Relaxed structures: Na2NiO2

A uniaxial stress strained Na2NiO2 along [100]. Positive strain is tensile. Indices refer to the conventional cell of the ordered crystal (Immm). The atoms and the rest of the lattice relaxed, so that the only stress is the imposed one.

Na2NiO2 (Immm), relaxed in PBEsol (our DFT code):
{"group": "Immm", "cell": {"a": 2.831, "b": 4.562, "c": 9.401}, "sites": [["Na", "4i", 0, 0, 0.3247], ["Ni", "2a", 0, 0, 0], ["O", "4j", 0, 0.5, 0.3695]]}

Na2NiO2 (Immm), relaxed in LDA (VASP):
{"group": "Immm", "cell": {"a": 2.803, "b": 4.478, "c": 9.247}, "sites": [["Na", "4i", 0, 0, 0.3242], ["Ni", "2a", 0, 0, 0], ["O", "4j", 0, 0.5, 0.3685]]}

Na2NiO2 (Immm), +1% uniaxial strain along [100], relaxed in PBEsol (our DFT code):
{"group": "Immm", "cell": {"a": 2.859, "b": 4.561, "c": 9.368}, "sites": [["Na", "4i", 0, 0, 0.3244], ["Ni", "2a", 0, 0, 0], ["O", "4j", 0, 0.5, 0.3697]]}

Na2NiO2 (Immm), +1% uniaxial strain along [100], relaxed in r2SCAN (our DFT code):
{"group": "Immm", "cell": {"a": 2.855, "b": 4.54, "c": 9.421}, "sites": [["Na", "4i", 0, 0, 0.3225], ["Ni", "2a", 0, 0, 0], ["O", "4j", 0, 0.5, 0.3691]]}

Na2NiO2 (Immm), +1% uniaxial strain along [100], relaxed in LDA (SIESTA):
{"group": "Immm", "cell": {"a": 2.838, "b": 4.483, "c": 9.213}, "sites": [["Na", "4i", 0, 0, 0.3253], ["Ni", "2a", 0, 0, 0], ["O", "4j", 0, 0.5, 0.3684]]}

Na2NiO2 (Immm), +2% uniaxial strain along [100], relaxed in PBEsol (our DFT code):
{"group": "Immm", "cell": {"a": 2.888, "b": 4.56, "c": 9.338}, "sites": [["Na", "4i", 0, 0, 0.3241], ["Ni", "2a", 0, 0, 0], ["O", "4j", 0, 0.5, 0.37]]}

Na2NiO2 (Immm), +2% uniaxial strain along [100], relaxed in r2SCAN (our DFT code):
{"group": "Immm", "cell": {"a": 2.884, "b": 4.539, "c": 9.391}, "sites": [["Na", "4i", 0, 0, 0.3221], ["Ni", "2a", 0, 0, 0], ["O", "4j", 0, 0.5, 0.3693]]}

Na2NiO2 (Immm), +2% uniaxial strain along [100], relaxed in LDA (SIESTA):
{"group": "Immm", "cell": {"a": 2.866, "b": 4.481, "c": 9.18}, "sites": [["Na", "4i", 0, 0, 0.325], ["Ni", "2a", 0, 0, 0], ["O", "4j", 0, 0.5, 0.3686]]}

Na2NiO2 (Immm), +3% uniaxial strain along [100], relaxed in PBEsol (our DFT code):
{"group": "Immm", "cell": {"a": 2.916, "b": 4.558, "c": 9.308}, "sites": [["Na", "4i", 0, 0, 0.3237], ["Ni", "2a", 0, 0, 0], ["O", "4j", 0, 0.5, 0.3702]]}

Na2NiO2 (Immm), +3% uniaxial strain along [100], relaxed in LDA (VASP):
{"group": "Immm", "cell": {"a": 2.887, "b": 4.474, "c": 9.145}, "sites": [["Na", "4i", 0, 0, 0.3232], ["Ni", "2a", 0, 0, 0], ["O", "4j", 0, 0.5, 0.3693]]}

Na2NiO2 (Immm), +3% uniaxial strain along [100], relaxed in r2SCAN (our DFT code):
{"group": "Immm", "cell": {"a": 2.912, "b": 4.538, "c": 9.364}, "sites": [["Na", "4i", 0, 0, 0.3218], ["Ni", "2a", 0, 0, 0], ["O", "4j", 0, 0.5, 0.3695]]}

Na2NiO2 (Immm), +3% uniaxial strain along [100], other dimensions held, relaxed in PBEsol (our DFT code):
{"group": "Immm", "cell": {"a": 2.916, "b": 4.562, "c": 9.401}, "sites": [["Na", "4i", 0, 0, 0.323], ["Ni", "2a", 0, 0, 0], ["O", "4j", 0, 0.5, 0.371]]}

Na2NiO2 (Immm), +3% uniaxial strain along [100], other dimensions held, relaxed in r2SCAN (our DFT code):
{"group": "Immm", "cell": {"a": 2.912, "b": 4.544, "c": 9.443}, "sites": [["Na", "4i", 0, 0, 0.321], ["Ni", "2a", 0, 0, 0], ["O", "4j", 0, 0.5, 0.3702]]}

Na2NiO2 (Immm), +3% uniaxial strain along [100], other dimensions held, relaxed in LDA (SIESTA):
{"group": "Immm", "cell": {"a": 2.894, "b": 4.484, "c": 9.247}, "sites": [["Na", "4i", 0, 0, 0.3239], ["Ni", "2a", 0, 0, 0], ["O", "4j", 0, 0.5, 0.3698]]}
